Relaxed structures from a DFT study of interstitial Ru in GeO2 (P3121)

They can include metastable forms and reference structures, such as a clean host or a free molecule. Learned potentials proposed many of the starting structures, and made any amorphous part.

A periodic cell (Ge54O108Ru, charge +5, atomic moments summing to 2.8 μB), relaxed in r2SCAN:
163
Lattice="7.4813 -4.3193 -11.3487 0 8.6387 -11.3487 7.4813 4.3193 11.3487" pbc="T T T"
O 6.006 4.76 -19.517
O 8.153 2.533 -17.431
Ge 6.477 2.29 -16.949
O 5.836 3.857 -16.475
O 8.829 5.504 -15.621
O 3.778 5.574 -15.634
O 6.322 1.236 -15.513
Ge 7.217 -0.202 -15.114
Ge 9.762 4.068 -15.147
Ge 4.753 4.206 -15.115
O 6.192 7.207 -14.697
O 11.043 7.2 -14.743
O 8.646 2.796 -14.637
O 10.723 4.522 -13.724
O 5.735 4.595 -13.693
O 8.231 0.17 -13.498
Ge 11.26 6.101 -13.193
Ge 6.302 6.198 -13.24
Ge 8.787 1.923 -13.123
O 5.469 1.653 -12.75
O 2.995 5.954 -12.757
O 7.992 6.041 -12.755
Ge 8.804 -1.152 -12.235
O 5.478 6.979 -11.892
O 10.457 7 -11.934
O 7.908 2.575 -11.765
Ge 6.182 2.504 -11.402
Ge 3.804 6.749 -11.415
Ge 13.797 6.689 -11.375
Ge 8.779 6.827 -11.385
Ge 11.32 2.423 -11.328
O 10.69 4.023 -10.947
O 5.617 4.082 -10.919
O 3.171 8.334 -10.913
O 13.214 8.284 -10.893
O 8.194 8.398 -10.876
O 8.569 -0.306 -10.668
O 5.875 1.442 -9.989
O 13.6 5.636 -9.969
O 8.698 5.799 -9.951
O 8.896 -2.813 -9.909
O 11.063 1.434 -9.865
O 3.635 5.805 -9.923
Ge 4.683 4.481 -9.461
Ge 9.775 4.498 -9.505
Ge 2.315 8.609 -9.42
Ge 7.219 8.697 -9.426
Ge 12.289 8.689 -9.448
Ru 8.739 -1.233 -9.003
O 8.726 3.167 -8.963
O 6.215 7.333 -8.956
O 6.628 -1.101 -8.859
O 3.646 3.14 -8.95
O 1.17 7.419 -8.865
O 11.288 7.381 -8.871
Ge 6.52 0.708 -8.598
O 3.432 0.379 -8.215
O 8.259 0.644 -8.124
O 5.811 4.688 -8.123
O 10.83 4.726 -8.114
O 8.292 8.999 -8.058
O 3.34 9.051 -8.047
Ge 3.806 1.993 -7.658
Ge 9.113 2.183 -7.583
Ge 1.427 6.231 -7.557
Ge 6.484 6.238 -7.597
Ge 6.541 -2.392 -7.472
Ge 11.472 6.26 -7.517
O 8.335 -2.183 -7.361
O 5.654 1.607 -7.234
O 3.125 5.976 -7.157
O 10.701 1.693 -7.091
O 8.154 5.973 -7.125
O 13.132 5.951 -7.013
O 5.661 -1.65 -6.174
O 8.159 2.632 -6.174
O 5.644 6.858 -6.167
O 3.149 2.516 -6.138
O 13.183 2.534 -6.088
O 10.624 6.889 -6.108
O 10.807 -1.59 -6.039
Ge 3.969 -2.006 -5.666
Ge 6.521 2.344 -5.665
Ge 3.969 6.586 -5.73
Ge 8.934 6.643 -5.68
Ge 1.461 2.259 -5.633
Ge 11.502 2.337 -5.624
O 5.755 3.85 -5.295
O 3.303 -0.45 -5.201
O 10.771 3.852 -5.155
O 3.31 8.136 -5.189
O 8.268 8.19 -5.179
O 0.909 3.832 -5.027
O 8.515 -0.4 -4.892
Ge 9.678 -1.681 -4.724
O 6.199 1.142 -4.452
O 6.159 9.826 -4.37
O 11.206 1.164 -4.33
O 3.713 5.525 -4.338
O 8.668 5.537 -4.325
O 1.245 1.204 -4.249
Ge 2.261 -0.17 -3.798
Ge 12.29 -0.111 -3.822
Ge 4.766 4.212 -3.848
Ge 9.693 4.219 -3.79
Ge 7.202 8.507 -3.812
Ge 7.235 -0.068 -3.689
O 3.789 2.798 -3.48
O 13.603 2.845 -3.291
O 8.639 2.88 -3.324
O 6.131 7.196 -3.323
O 11.153 7.214 -3.325
O 8.655 11.495 -3.333
O 3.245 0.238 -2.383
O 5.718 4.574 -2.409
O 10.677 4.584 -2.373
O 8.141 8.897 -2.365
O 13.098 0.218 -2.299
O 8.081 0.373 -2.22
Ge 3.91 1.819 -2.019
Ge 6.334 6.157 -1.91
Ge 11.261 6.174 -1.903
Ge 8.796 10.459 -1.902
Ge 13.695 1.81 -1.847
Ge 8.747 1.956 -1.814
O 5.475 10.358 -1.462
O 5.515 1.6 -1.365
O 0.436 1.746 -1.363
O 7.991 5.933 -1.375
O 10.413 1.641 -1.333
O 2.947 5.92 -1.281
O 3.006 2.771 -0.812
O 12.939 2.613 -0.495
O 7.912 2.752 -0.472
O 5.5 6.849 -0.502
O 10.479 6.899 -0.5
O 7.982 11.22 -0.529
Ge 6.267 2.381 0.033
Ge 11.267 2.384 0.013
Ge 8.801 6.696 -0.003
O 10.652 3.971 0.428
O 5.423 3.867 0.499
O 8.174 8.27 0.463
O 6.125 1.37 1.469
O 11.263 1.421 1.497
O 8.655 5.687 1.455
Ge 9.698 4.336 1.858
Ge 4.613 4.416 1.944
Ge 7.195 8.649 1.879
O 8.728 2.998 2.431
O 6.183 7.301 2.415
O 3.354 3.168 2.61
O 5.708 4.672 3.293
O 8.236 9.021 3.261
Ge 9.001 1.889 3.777
Ge 6.45 6.221 3.777
Ge 3.964 1.929 3.888
O 10.694 1.659 4.229
O 5.674 1.802 4.171
O 8.136 5.982 4.257
O 8.199 2.547 5.213
Ge 6.529 2.298 5.664
O 5.92 3.859 6.234

A periodic cell (Ge54O108Ru, charge +2), relaxed in r2SCAN:
163
Lattice="7.4813 -4.3193 -11.3487 0 8.6387 -11.3487 7.4813 4.3193 11.3487" pbc="T T T"
O 8.054 2.57 -17.49
Ge 6.383 2.295 -17.043
O 5.769 3.886 -16.557
O 3.67 5.674 -15.678
O 8.645 5.669 -15.623
Ge 4.718 4.354 -15.265
Ge 7.184 -0.042 -15.119
Ge 9.685 4.335 -15.129
O 8.613 3.021 -14.633
O 11.152 7.284 -14.643
O 5.686 4.836 -13.789
O 8.086 0.414 -13.668
O 10.693 4.676 -13.719
Ge 6.402 6.412 -13.267
Ge 8.814 1.957 -13.245
Ge 11.357 6.235 -13.238
O 8.028 6.04 -12.75
O 5.366 2.143 -12.723
O 3.072 5.837 -12.563
Ru 4.285 3.982 -12.53
O 5.534 7.013 -11.85
O 7.988 2.7 -11.843
O 10.546 6.936 -11.829
Ge 8.845 -1.928 -11.354
Ge 11.319 2.377 -11.344
Ge 8.874 6.717 -11.34
Ge 3.897 6.781 -11.258
Ge 6.386 2.421 -11.237
O 8.198 -0.356 -10.875
O 10.692 3.947 -10.862
O 3.182 8.321 -10.869
O 8.222 8.28 -10.868
O 13.222 8.265 -10.862
O 5.577 3.986 -10.796
O 6.111 1.281 -9.958
O 8.636 5.64 -9.963
O 8.634 -2.964 -9.935
O 11.139 1.315 -9.948
O 13.647 5.655 -9.938
O 3.703 5.772 -9.821
Ge 7.204 -0.039 -9.457
Ge 9.685 4.319 -9.462
Ge 7.216 8.644 -9.46
Ge 12.204 8.621 -9.459
Ge 2.192 8.672 -9.428
Ge 4.656 4.4 -9.282
O 6.153 -1.359 -8.981
O 8.631 2.983 -8.991
O 1.181 7.313 -8.953
O 6.178 7.304 -8.968
O 11.146 7.306 -8.95
O 3.627 3.031 -8.922
O 8.188 0.365 -8.059
O 10.684 4.682 -8.054
O 13.211 8.979 -8.053
O 5.785 4.702 -7.986
O 3.236 8.999 -8.047
O 8.216 8.975 -8.041
Ge 6.374 -2.414 -7.578
Ge 3.827 1.913 -7.552
Ge 8.842 1.928 -7.584
Ge 1.402 6.245 -7.564
Ge 11.348 6.235 -7.563
Ge 6.388 6.304 -7.528
O 8.048 -2.635 -7.086
O 10.515 1.643 -7.124
O 5.522 1.722 -7.118
O 3.076 6.001 -7.072
O 8.062 6.037 -7.059
O 13.026 5.963 -7.098
O 5.554 -1.71 -6.176
O 10.543 -1.699 -6.157
O 8.025 2.648 -6.188
O 13.033 2.587 -6.181
O 3.03 2.585 -6.131
O 10.581 6.915 -6.11
O 5.545 6.981 -6.135
Ge 3.865 -1.886 -5.734
Ge 8.865 -1.927 -5.686
Ge 11.36 2.311 -5.728
Ge 6.342 2.421 -5.717
Ge 3.869 6.713 -5.656
Ge 8.886 6.716 -5.659
Ge 1.357 2.337 -5.636
O 10.686 3.885 -5.292
O 3.243 -0.338 -5.195
O 8.236 -0.343 -5.234
O 5.699 3.975 -5.202
O 3.207 8.272 -5.182
O 8.258 8.275 -5.154
O 0.747 3.916 -5.142
O 11.154 1.306 -4.291
O 6.16 1.364 -4.314
O 3.65 5.648 -4.264
O 13.602 5.601 -4.272
O 1.161 1.266 -4.241
O 8.734 5.652 -4.245
O 6.207 9.976 -4.242
Ge 9.647 4.19 -3.921
Ge 2.249 -0.032 -3.761
Ge 12.195 -0.025 -3.785
Ge 7.225 0.054 -3.85
Ge 4.67 4.29 -3.802
Ge 7.22 8.622 -3.767
O 6.159 -1.27 -3.358
O 8.609 2.92 -3.326
O 13.632 2.944 -3.293
O 3.638 2.954 -3.304
O 6.166 7.289 -3.312
O 8.795 11.517 -3.264
O 11.053 7.527 -3.077
O 10.778 4.504 -2.542
O 3.254 0.33 -2.357
O 8.197 0.338 -2.4
O 13.198 0.326 -2.37
O 5.676 4.65 -2.394
O 8.248 8.924 -2.349
Ge 11.18 6.058 -1.952
Ge 3.861 1.919 -1.887
Ge 8.833 1.896 -1.889
Ge 13.831 1.892 -1.885
Ge 6.295 6.219 -1.916
Ge 8.88 10.481 -1.848
O 0.545 1.681 -1.399
O 5.535 1.683 -1.406
O 10.512 1.676 -1.421
O 2.989 6.009 -1.39
O 7.968 5.962 -1.4
O 5.552 10.31 -1.402
O 3.036 2.623 -0.491
O 8.022 2.629 -0.508
O 12.998 2.638 -0.514
O 10.398 6.763 -0.491
O 5.507 6.93 -0.506
O 8.06 11.221 -0.478
Ge 6.35 2.388 -0.006
Ge 11.334 2.357 -0.012
Ge 6.367 11.015 -0.004
Ge 8.685 6.641 0.052
O 10.684 3.937 0.448
O 5.716 3.956 0.474
O 8.218 8.26 0.517
O 6.169 1.328 1.397
O 11.158 1.311 1.395
O 8.592 5.583 1.444
Ge 4.707 4.306 1.882
Ge 9.691 4.272 1.876
Ge 7.198 8.65 1.923
O 8.662 2.935 2.36
O 3.677 2.968 2.376
O 6.187 7.287 2.377
O 5.731 4.657 3.279
O 10.721 4.667 3.256
O 8.238 9 3.302
Ge 3.882 1.927 3.789
Ge 8.844 1.908 3.784
Ge 6.382 6.214 3.769
O 10.531 1.696 4.242
O 5.553 1.673 4.284
O 8.047 5.982 4.286
O 8.046 2.613 5.192
Ge 6.371 2.376 5.683
O 5.733 3.943 6.165

A periodic cell (Ge24O48Ru, charge +2), relaxed in r2SCAN:
73
Lattice="-4.9875 -8.6387 0 -9.9751 0 0 0 0 -11.3487" pbc="T T T"
Ge -8.533 -6.255 -11.34
Ge -3.585 -6.177 -11.337
Ge -6.197 -1.864 -11.211
O -9.235 -4.69 -10.925
O -4.245 -4.601 -10.899
O -1.711 -0.384 -10.793
O -6.833 -0.281 -10.839
O -11.354 -3.109 -10.038
O -8.717 -7.287 -9.92
O -13.814 -7.202 -9.918
O -6.389 -2.995 -9.88
Ge -10.232 -4.38 -9.505
Ge -5.273 -4.307 -9.486
Ge -7.716 -8.63 -9.385
Ge -12.787 -8.531 -9.403
O -11.249 -5.704 -8.976
O -6.26 -5.691 -9.022
O -8.81 -1.295 -9.041
O -3.754 -1.343 -8.923
O -4.279 -3.977 -8.063
O -9.235 -3.93 -8.121
O -11.736 -8.277 -8.014
O -6.668 -8.305 -7.998
Ge -8.576 -2.368 -7.656
Ge -11.036 -6.728 -7.551
Ge -5.958 -6.729 -7.634
Ge -3.643 -2.431 -7.538
O -9.344 -7.038 -7.154
O -4.291 -6.952 -7.123
O -6.914 -2.565 -7.117
O -1.98 -2.767 -7.009
O -9.429 -1.685 -6.25
O -6.769 -6.087 -6.194
O -11.813 -5.988 -6.141
O -4.407 -1.726 -6.115
Ge -8.458 -6.32 -5.818
Ge -13.507 -6.21 -5.707
Ge -11.026 -2.105 -5.699
Ge -6.112 -1.893 -5.697
O -9.143 -4.771 -5.332
O -4.189 -4.642 -5.231
O -6.627 -0.285 -5.199
O -1.602 -0.694 -4.712
O -8.71 -7.278 -4.348
O -13.717 -7.247 -4.282
O -6.352 -2.99 -4.32
O -10.89 -3.074 -4.156
Ge -5.29 -4.329 -3.889
Ge -12.627 -8.538 -3.815
Ge -9.981 -4.578 -3.81
Ge -7.879 -8.619 -3.637
O -6.278 -5.693 -3.378
O -8.678 -1.313 -3.42
O -11.154 -5.749 -3.267
O -4.131 -1.143 -3.2
Ru -10.787 -1.423 -2.853
O -8.88 -4.153 -2.486
O -4.365 -3.919 -2.426
O -11.742 -8.293 -2.313
O -6.751 -8.186 -2.269
Ge -8.477 -2.503 -2.051
Ge -6.044 -6.581 -1.875
Ge -3.942 -2.316 -1.883
Ge -11.05 -6.756 -1.805
O -2.182 -2.346 -1.545
O -9.361 -7.009 -1.37
O -4.38 -6.881 -1.411
O -6.904 -2.556 -1.336
O -9.76 -1.746 -1
O -11.875 -5.96 -0.465
O -6.882 -5.902 -0.488
O -4.513 -1.694 -0.351
Ge -1.277 -1.976 -0.002

A periodic cell (Ge24O48Ru, charge +4, atomic moments summing to 3.8 μB), relaxed in r2SCAN:
73
Lattice="-4.9875 -8.6387 0 -9.9751 0 0 0 0 -11.3487" pbc="T T T"
Ge -8.342 -6.175 -11.187
O -6.815 -0.531 -10.911
O -4.333 -4.75 -10.788
O -8.838 -4.567 -10.711
O -1.589 -0.449 -10.737
Ge -8.583 -0.616 -10.377
O -13.975 -7.577 -10.156
Ru -10.863 -7.511 -10.177
O -11.277 -3.229 -10.132
O -8.638 -7.371 -9.86
O -6.274 -3.003 -9.906
Ge -10 -4.2 -9.43
Ge -5.311 -4.38 -9.349
Ge -2.626 -0.133 -9.333
O -10.836 -5.798 -9.081
O -8.975 -1.714 -9.114
O -6.38 -5.719 -8.952
O -3.792 -1.386 -8.981
O -11.419 -8.087 -8.489
O -6.639 -8.343 -7.955
O -4.264 -4.01 -7.992
O -9.309 -3.979 -7.841
Ge -6.131 -6.72 -7.49
Ge -8.62 -2.381 -7.472
Ge -3.642 -2.429 -7.528
Ge -10.956 -6.669 -7.416
O -4.416 -6.86 -7.123
O -1.937 -2.589 -7.125
O -6.917 -2.488 -7.124
O -9.336 -6.949 -6.886
O -11.943 -5.856 -6.26
O -4.432 -1.648 -6.166
O -9.453 -1.541 -6.185
O -6.89 -5.955 -6.098
Ge -3.651 -6.118 -5.727
Ge -6.102 -1.868 -5.67
Ge -1.16 -1.84 -5.724
Ge -8.529 -6.158 -5.497
O -6.728 -0.255 -5.286
O -4.242 -4.55 -5.206
O -1.83 -0.281 -5.244
O -9.198 -4.588 -5.077
O -13.712 -7.152 -4.295
O -11.296 -2.865 -4.283
O -6.354 -2.912 -4.265
O -8.788 -7.203 -4.092
Ge -12.674 -8.494 -3.857
Ge -5.294 -4.257 -3.818
Ge -2.832 -0.02 -3.826
Ge -10.243 -4.147 -3.73
O -6.363 -5.6 -3.389
O -3.887 -1.345 -3.355
O -8.736 -1.158 -3.266
O -11.266 -5.465 -3.129
O -6.821 -8.329 -2.392
O -11.619 -8.191 -2.448
O -4.315 -3.954 -2.361
O -9.288 -3.788 -2.272
Ge -6.115 -6.759 -2.102
Ge -3.59 -2.401 -1.989
Ge -8.463 -2.286 -1.973
Ge -11.158 -6.62 -1.846
O -4.437 -6.969 -1.589
O -1.882 -2.599 -1.535
O -6.855 -2.656 -1.412
O -9.789 -6.962 -0.672
O -6.803 -6.095 -0.587
O -4.311 -1.71 -0.491
O -9.361 -1.575 -0.437
O -12.091 -6.238 -0.341
Ge -3.884 -6.301 -0.072
Ge -1.182 -2.021 -0.054
Ge -5.936 -2.126 -0.021

A periodic cell (Ge24O48Ru, charge +1, atomic moments summing to 1 μB), relaxed in r2SCAN:
73
Lattice="-4.9875 -8.6387 0 -9.9751 0 0 0 0 -11.3487" pbc="T T T"
O -3.899 -4.828 -11.065
Ge -6.274 -1.852 -11.122
O -9.031 -4.645 -10.906
O -1.771 -0.38 -10.907
O -6.836 -0.217 -10.919
O -13.738 -7.278 -9.985
O -8.674 -7.276 -10.034
O -11.257 -3.064 -10.044
Ge -10.168 -4.354 -9.553
Ge -5.704 -4.098 -9.459
O -6.548 -2.45 -9.469
Ge -12.766 -8.612 -9.388
Ge -7.684 -8.614 -9.448
O -11.16 -5.729 -9.092
O -3.807 -1.266 -9.029
O -6.545 -5.548 -8.854
O -8.925 -1.197 -8.865
O -4.411 -3.918 -8.243
O -11.66 -8.288 -8.057
O -6.659 -8.252 -8.072
O -9.253 -3.936 -8.113
Ge -3.717 -2.409 -7.676
Ge -10.999 -6.71 -7.631
Ge -6.094 -6.657 -7.557
Ge -8.689 -2.368 -7.552
O -4.395 -6.916 -7.154
O -2.048 -2.665 -7.159
O -9.328 -6.934 -7.119
O -7.079 -2.737 -6.951
O -11.837 -6.001 -6.244
O -4.498 -1.74 -6.236
O -6.853 -6.079 -6.063
O -9.549 -1.729 -6.15
Ge -13.505 -6.27 -5.76
Ge -8.566 -6.227 -5.69
Ge -1.261 -1.966 -5.744
Ge -6.155 -1.94 -5.693
O -4.169 -4.683 -5.306
O -9.206 -4.644 -5.257
O -6.742 -0.352 -5.24
O -1.884 -0.399 -5.238
O -13.694 -7.27 -4.306
O -8.803 -7.25 -4.258
O -11.38 -3.02 -4.317
O -6.251 -2.985 -4.255
Ge -5.216 -4.362 -3.941
Ge -10.251 -4.298 -3.88
Ge -12.642 -8.591 -3.786
Ge -7.766 -8.591 -3.797
O -11.196 -5.688 -3.356
O -6.178 -5.714 -3.348
O -8.672 -1.297 -3.276
O -3.889 -1.201 -3.202
O -11.508 -8.311 -2.456
O -4.263 -3.952 -2.478
O -9.255 -3.938 -2.453
O -6.653 -8.33 -2.438
Ge -10.816 -6.753 -2.004
Ge -5.874 -6.825 -2.013
Ge -3.585 -2.387 -1.962
Ge -8.622 -2.4 -1.915
O -4.222 -7.135 -1.509
O -9.122 -6.913 -1.507
O -1.932 -2.593 -1.455
O -7.014 -2.736 -1.194
O -6.669 -5.967 -0.595
O -11.615 -6.166 -0.544
Ru -5.507 -4.167 -0.457
O -9.417 -1.68 -0.518
O -4.59 -2.23 -0.438
Ge -13.3 -6.435 -0.121
Ge -8.402 -6.213 -0.05
Ge -11.084 -1.934 -0.026

A periodic cell (Ge24O48Ru, charge +5, atomic moments summing to 2.8 μB), relaxed in r2SCAN:
73
Lattice="-4.9875 -8.6387 0 -9.9751 0 0 0 0 -11.3487" pbc="T T T"
Ge -13.394 -6.424 -11.343
Ge -8.635 -6.309 -11.316
O -6.5 -0.378 -10.872
O -1.626 -0.401 -10.934
O -4.232 -4.927 -10.824
O -9.115 -4.723 -10.77
Ge -5.909 -4.782 -10.412
O -6.304 -3.105 -10.292
O -13.723 -7.534 -10.023
O -11.195 -2.988 -9.965
O -8.669 -7.37 -9.919
Ge -7.661 -0.208 -9.554
Ge -2.736 -0.176 -9.607
Ge -10.281 -4.4 -9.47
O -11.351 -5.751 -9.098
O -8.544 -1.662 -9.098
O -3.812 -1.495 -9.135
O -6.557 -5.338 -8.782
O -6.741 -8.623 -8.098
O -11.867 -8.383 -8.026
O -9.333 -4.126 -7.973
O -4.477 -3.911 -7.961
Ge -11.284 -6.772 -7.665
Ge -8.626 -2.569 -7.616
Ge -3.639 -2.326 -7.61
Ru -5.854 -4.765 -7.164
O -9.669 -6.988 -6.99
O -4.916 -6.62 -6.982
O -2.043 -2.715 -6.997
O -6.93 -2.994 -6.918
Ge -6.438 -7.632 -6.749
O -12.155 -5.879 -6.367
O -9.449 -1.62 -6.354
O -7.229 -6.073 -6.279
O -4.517 -1.539 -6.296
Ge -8.976 -6.096 -5.667
Ge -11.063 -1.963 -5.727
Ge -6.136 -1.78 -5.687
Ge -3.697 -6.171 -5.613
O -4.735 -4.686 -5.336
O -6.926 -0.266 -5.345
O -1.658 -0.17 -5.343
O -9.364 -4.47 -5.202
O -13.892 -7.259 -4.285
O -8.826 -7.175 -4.281
O -11.272 -2.761 -4.195
O -6.328 -2.757 -4.24
Ge -12.759 -8.572 -3.804
Ge -7.742 -8.426 -3.755
Ge -10.255 -4.125 -3.674
Ge -5.358 -4.083 -3.664
O -3.599 -1.266 -3.427
O -11.225 -5.553 -3.333
O -8.8 -1.255 -3.312
O -6.328 -5.435 -3.109
O -4.003 -3.875 -2.592
O -11.621 -8.207 -2.515
O -6.676 -8.111 -2.407
O -9.119 -3.89 -2.369
Ge -10.983 -6.659 -1.971
Ge -3.354 -2.324 -2.009
Ge -5.95 -6.613 -1.858
Ge -8.466 -2.31 -1.927
O -6.74 -2.547 -1.618
O -9.281 -6.909 -1.478
O -1.705 -2.63 -1.494
O -4.301 -6.959 -1.45
O -4.222 -1.682 -0.61
O -11.756 -6.055 -0.496
O -9.216 -1.681 -0.457
O -6.801 -5.94 -0.287
Ge -5.915 -1.886 -0.196
Ge -10.903 -1.969 -0.037

A periodic cell (Ge54O108Ru, charge +5, atomic moments summing to 2.8 μB), relaxed in r2SCAN:
163
Lattice="7.4813 -4.3193 -11.3487 0 8.6387 -11.3487 7.4813 4.3193 11.3487" pbc="T T T"
O 8.068 5.581 -18.241
O 7.786 2.48 -17.59
O 5.682 4.054 -16.525
O 6.131 1.352 -15.642
O 3.679 5.757 -15.563
O 8.642 5.741 -15.534
Ge 7.181 0.069 -15.12
Ge 4.707 4.426 -15.056
Ge 9.623 4.392 -15.014
O 11.231 7.315 -14.692
O 8.646 3.022 -14.576
O 6.2 7.358 -14.63
O 8.345 0.358 -13.862
O 10.94 4.664 -13.908
O 5.81 4.732 -13.724
Ge 6.495 6.288 -13.258
Ge 11.478 6.254 -13.316
Ge 8.919 1.907 -13.212
O 5.645 1.666 -12.8
O 3.15 5.953 -12.754
O 8.178 6.004 -12.818
O 10.675 6.825 -11.858
O 8.106 2.493 -11.78
O 5.68 6.934 -11.818
Ge 8.98 6.648 -11.368
Ge 6.416 2.261 -11.324
Ge 4.04 6.587 -11.35
O 10.735 3.856 -10.902
O 8.362 8.218 -10.886
O 8.338 -0.386 -10.845
O 5.86 3.854 -10.817
O 3.204 8.075 -10.835
O 13.352 8.183 -10.761
Ge 1.52 8.149 -10.43
O 8.549 -3.147 -10.267
O 6.167 1.143 -9.971
O 11.163 1.202 -10.029
O 3.74 5.543 -9.979
O 8.694 5.566 -10.005
O 13.761 5.526 -9.889
Ge 4.781 4.211 -9.479
Ge 9.667 4.18 -9.534
Ge 7.318 8.57 -9.502
Ge 12.193 8.554 -9.457
Ge 7.289 -0.104 -9.449
O 3.72 2.882 -9.055
O 11.141 7.207 -9.065
O 6.421 -1.58 -8.983
O 8.62 2.859 -9.029
O 6.223 7.257 -9.043
O 0.959 7.567 -8.78
O 10.629 4.574 -8.096
O 8.242 0.265 -8.016
O 5.608 4.685 -7.984
O 13.202 8.821 -8.005
O 8.265 8.924 -8.045
O 3.045 9.022 -7.918
Ge 3.889 1.868 -7.63
Ge 8.843 1.873 -7.578
Ge 6.336 6.241 -7.615
Ge 11.192 6.16 -7.638
Ge 6.34 -2.567 -7.55
Ru 1.667 8.13 -7.156
O 5.529 1.672 -7.058
O 10.519 1.655 -7.09
O 12.869 5.931 -7.074
O 7.939 5.999 -6.981
O 2.62 6.259 -6.964
O 5.502 10.225 -7.007
Ge 1.104 5.24 -6.699
O 2.956 2.731 -6.35
O 5.364 7.095 -6.347
O 5.593 -1.766 -6.183
O 10.465 -1.661 -6.208
O 8.035 2.626 -6.199
O 12.999 2.623 -6.234
O 10.468 6.954 -6.242
Ge 1.381 2.232 -5.79
Ge 3.884 -1.911 -5.683
Ge 6.366 2.433 -5.702
Ge 11.32 2.413 -5.71
Ge 13.498 6.751 -5.676
Ge 8.841 -1.887 -5.61
Ge 3.859 6.708 -5.626
Ge 8.824 6.737 -5.639
O 8.073 -0.373 -5.298
O 0.785 4.031 -5.349
O 2.816 8.198 -5.334
O 3.24 -0.332 -5.212
O 5.698 4.008 -5.244
O 10.721 3.994 -5.237
O 8.246 8.324 -5.134
O 1.251 1.399 -4.272
O 6.173 1.408 -4.271
O 11.188 1.361 -4.293
O 3.618 5.604 -4.317
O 8.692 5.691 -4.231
O 6.191 10.018 -4.232
Ge 12.243 0.035 -3.843
Ge 2.301 0.051 -3.765
Ge 7.202 0.073 -3.789
Ge 4.766 4.311 -3.782
Ge 9.742 4.345 -3.802
Ge 7.236 8.692 -3.736
O 13.738 2.964 -3.436
O 3.725 2.98 -3.319
O 8.724 3 -3.312
O 6.21 7.335 -3.286
O 11.237 7.33 -3.305
O 8.345 0.355 -2.484
O 13.289 0.363 -2.452
O 3.306 0.374 -2.364
O 5.763 4.708 -2.403
O 10.821 4.675 -2.44
O 8.196 9.094 -2.288
Ge 13.903 1.937 -1.982
Ge 3.994 1.937 -1.911
Ge 8.966 1.916 -1.939
Ge 11.443 6.231 -1.923
Ge 6.444 6.251 -1.897
Ge 8.997 10.587 -1.906
O 0.651 1.775 -1.591
O 3.135 6.004 -1.491
O 8.12 5.992 -1.45
O 10.637 1.649 -1.443
O 5.657 1.659 -1.44
O 5.686 10.327 -1.443
O 13.121 2.615 -0.555
O 3.141 2.605 -0.509
O 8.159 2.569 -0.508
O 5.614 6.92 -0.485
O 10.628 6.912 -0.511
O 8.15 11.301 -0.29
Ge 1.435 2.425 -0.15
Ge 6.492 2.323 -0.025
Ge 11.443 2.362 -0.046
Ge 3.936 6.629 -0.033
Ge 8.966 6.614 -0.031
Ge 6.33 10.901 0.069
O 5.81 3.88 0.446
O 10.813 3.911 0.488
O 8.291 8.181 0.469
O 6.273 1.264 1.372
O 11.288 1.313 1.38
O 8.734 5.578 1.376
Ge 4.729 4.196 1.79
Ge 7.208 8.387 1.821
Ge 9.756 4.228 1.867
O 3.684 2.832 2.282
O 8.715 2.895 2.347
O 6.13 7.11 2.317
O 8.299 8.696 3.215
O 5.625 4.519 3.287
O 10.707 4.615 3.318
Ge 8.895 1.865 3.768
Ge 3.909 2.002 3.792
Ge 6.251 6.088 3.764
O 10.573 1.661 4.284
O 7.936 5.866 4.264
O 8.056 2.584 5.156
Ge 6.396 2.381 5.674
O 5.737 3.96 6.081
O 8.678 3.11 8.175

A periodic cell (Ge24O48Ru, charge +5, atomic moments summing to 2.8 μB), relaxed in r2SCAN:
73
Lattice="-4.9875 -8.6387 0 -9.9751 0 0 0 0 -11.3487" pbc="T T T"
Ge -13.605 -6.291 -11.313
Ge -6.103 -1.904 -11.241
O -4.271 -4.693 -10.94
O -1.766 -0.468 -10.863
O -9.128 -4.666 -10.797
O -7.104 -0.514 -10.808
O -8.849 -7.278 -9.967
O -13.935 -7.286 -9.867
O -11.33 -3.119 -9.944
O -6.2 -2.923 -9.82
Ge -2.939 -0.069 -9.636
Ge -5.108 -4.25 -9.46
Ge -10.249 -4.412 -9.433
Ge -7.987 -0.025 -9.374
O -6.255 -5.539 -9.021
O -3.934 -1.331 -8.976
O -11.328 -5.699 -8.915
O -9.244 -1.127 -8.449
O -6.882 -8.172 -8.139
O -4.04 -3.993 -8.061
O -11.874 -8.395 -8.032
O -9.25 -3.997 -7.99
Ge -11.209 -6.83 -7.576
Ge -6.364 -6.488 -7.605
Ge -3.453 -2.384 -7.628
Ge -8.627 -2.512 -7.355
O -1.709 -2.164 -7.338
Ge -0.783 -0.656 -7.161
O -9.544 -6.977 -7.028
O -6.94 -2.642 -7.021
O -4.914 -7.382 -6.899
O -12.145 -6.313 -6.15
O -7.145 -5.834 -6.198
O -4.263 -1.844 -6.143
O -9.486 -1.454 -6.011
Ge -3.814 -6.567 -5.671
Ge -8.814 -6.117 -5.687
Ge -5.938 -2.05 -5.673
O -1.65 -0.269 -5.322
O -4.414 -5.017 -5.184
O -9.47 -4.55 -5.195
O -6.516 -0.452 -5.152
O -13.901 -7.873 -4.372
O -8.852 -7.219 -4.282
O -6.292 -3.087 -4.295
Ru -10.181 -0.932 -4.207
Ge -7.909 -8.63 -3.956
O -10.985 -2.555 -3.923
Ge -5.316 -4.448 -3.759
Ge -10.284 -4.243 -3.66
Ge -7.408 -0.097 -3.713
O -6.325 -5.811 -3.268
O -3.851 -1.306 -3.328
O -11.403 -5.518 -3.223
O -8.593 -1.412 -3.163
O -6.383 -8.515 -2.843
O -4.263 -3.977 -2.433
O -11.617 -8.204 -2.29
O -9.151 -4.062 -2.327
Ge -5.993 -6.876 -1.912
Ge -3.715 -2.396 -1.898
Ge -11.089 -6.573 -1.812
Ge -8.543 -2.572 -1.655
O -9.389 -6.829 -1.467
O -4.32 -7.046 -1.435
O -2.03 -2.667 -1.444
O -6.854 -2.683 -1.312
O -6.862 -6.378 -0.479
O -9.509 -1.752 -0.463
O -4.474 -1.585 -0.507
O -11.899 -6.06 -0.348
Ge -8.564 -6.237 -0.03
Ge -1.214 -2.078 0.001
